Triclinic Zn4SnGeSi2N8 from first principles

Zn4SnGeSi2N8 was modelled from Zn2GeSiN4 (Pc; itself made from ZnSiN2 by substitution) by replacing 50% of the Ge by Sn in an ordered pattern.

How was it computed?
PBE: plane-wave DFT (VASP), gave the structure
HSE06+D3(BJ): hybrid DFT (VASP), at the PBE geometry

Computing times, on virtual CPUs of a shared server
Method | k-points | One run
PBE (VASP) | 6×4×4 | 3.9 min on 6 CPUs
r2SCAN (VASP) | 6×4×4 | 6.4 min on 16 CPUs
HSE06+D3(BJ) (VASP) | 3×3×2 | 9.2 min on 16 CPUs
One run is the wall time to compute the 16-atom cell from scratch, at fixed geometry with those k-points, plus any analysis of its bands, orbitals and charges, which differs between methods.

The HSE06+D3(BJ) k-mesh misses a band edge, which was reached by a step of 0.10 eV along the PBE bands.

Where are the atoms?
The crystal is triclinic (P1). Its primitive cell in POSCAR format:
Zn4SnGeSi2N8
1.0
5.2317 0.0039 0.0044
0.004 5.4976 0.0058
-5.2262 0.003 6.4712
N Si Zn Sn Ge
8 2 4 1 1
Direct
0.2859 0.176 0.1289
0.4982 0.3102 0.9005
0.265 0.8072 0.6067
0.5358 0.6811 0.4013
0.7227 0.1262 0.6201
0.9471 0.3433 0.3477
0.7435 0.8658 0.1446
0.9508 0.6866 0.8496
0.6217 0.173 0.1312
0.6158 0.8248 0.6184
0.1274 0.8394 0.1323
0.3715 0.6793 0.8769
0.1143 0.155 0.6194
0.3676 0.3323 0.3753
0.8662 0.3272 0.8729
0.8704 0.6726 0.3743

What does the calculation predict?
Property | Method and value
Band gap (eV) | PBE gives 1.90, HSE06+D3(BJ) gives 3.25
Formation energy (eV/atom) | PBE gives −0.411
Volume per atom (Å³) | PBE gives 11.64

In PBE the gap is nearly direct; the valence edge is mainly N p.

What is known of its stability?
At 0 K, the machine-learned potential PET-OMat-S finds no imaginary vibration in a supercell of 64 atoms. Its PBE energy of mixing from Zn2GeSiN4 and Zn2SnSiN4 in the Pc structure is +9 meV/atom.